Relaxed structures: CeNi2

In CeNi2, one Ce atom in 8 was replaced by La or Gd. All runs used one cell of 24 atoms, in which the atoms and the lattice relaxed.

CeNi2 (Fd-3m), relaxed in PBEsol (our DFT code):
{"group": "Fd-3m", "origin": 2, "cell": {"a": 7.062}, "sites": [["Ce", "8b", 0.125, 0.125, 0.625], ["Ni", "16c", 0, 0, 0]]}

CeNi2 (Fd-3m), relaxed in SCAN+rVV10 (VASP):
{"group": "Fd-3m", "origin": 2, "cell": {"a": 7.051}, "sites": [["Ce", "8b", 0.125, 0.125, 0.625], ["Ni", "16c", 0, 0, 0]]}

CeNi2 (Fd-3m), relaxed in HSE06 (our DFT code):
{"group": "Fd-3m", "origin": 2, "cell": {"a": 7.09}, "sites": [["Ce", "8b", 0.125, 0.125, 0.625], ["Ni", "16c", 0, 0, 0]]}

La substituting for Ce in CeNi2 (Fd-3m), 1 in 8, relaxed in PBEsol (our DFT code):
{"group": "P-43m", "cell": {"a": 7.084}, "sites": [["Ce", "3c", 0, 0.5, 0.5], ["Ce", "4e", 0.2538, 0.2538, 0.7462], ["La", "1a", 0, 0, 0], ["Ni", "4e", 0.3752, 0.3752, 0.3752], ["Ni", "12i", 0.1261, 0.1261, 0.3777]]}

La substituting for Ce in CeNi2 (Fd-3m), 1 in 8, relaxed in r2SCAN (VASP):
{"group": "P-43m", "cell": {"a": 7.142}, "sites": [["Ce", "3c", 0, 0.5, 0.5], ["Ce", "4e", 0.2543, 0.2543, 0.7457], ["La", "1a", 0, 0, 0], ["Ni", "4e", 0.3751, 0.3751, 0.3751], ["Ni", "12i", 0.1261, 0.1261, 0.3778]]}

La substituting for Ce in CeNi2 (Fd-3m), 1 in 8, relaxed in SCAN+rVV10 (VASP):
{"group": "P-43m", "cell": {"a": 7.077}, "sites": [["Ce", "3c", 0, 0.5, 0.5], ["Ce", "4e", 0.2542, 0.2542, 0.7458], ["La", "1a", 0, 0, 0], ["Ni", "4e", 0.3749, 0.3749, 0.3749], ["Ni", "12i", 0.1256, 0.1256, 0.3775]]}

La substituting for Ce in CeNi2 (Fd-3m), 1 in 8, relaxed in HSE06 (our DFT code):
{"group": "P-43m", "cell": {"a": 7.12}, "sites": [["Ce", "3c", 0, 0.5, 0.5], ["Ce", "4e", 0.2574, 0.2574, 0.7426], ["La", "1a", 0, 0, 0], ["Ni", "4e", 0.3753, 0.3753, 0.3753], ["Ni", "12i", 0.1265, 0.1265, 0.3785]]}

Gd substituting for Ce in CeNi2 (Fd-3m), 1 in 8, spin-polarized, relaxed in PBEsol (our DFT code):
{"group": "P-43m", "cell": {"a": 7.066}, "sites": [["Ce", "3c", 0, 0.5, 0.5], ["Ce", "4e", 0.2545, 0.2545, 0.7455], ["Gd", "1a", 0, 0, 0], ["Ni", "4e", 0.3747, 0.3747, 0.3747], ["Ni", "12i", 0.1245, 0.1245, 0.3743]]}

Gd substituting for Ce in CeNi2 (Fd-3m), 1 in 8, spin-polarized, relaxed in r2SCAN (VASP) (doubtful):
{"group": "P-43m", "cell": {"a": 7.129}, "sites": [["Ce", "3c", 0, 0.5, 0.5], ["Ce", "4e", 0.2553, 0.2553, 0.7447], ["Gd", "1a", 0, 0, 0], ["Ni", "4e", 0.3746, 0.3746, 0.3746], ["Ni", "12i", 0.1244, 0.1244, 0.3742]]}
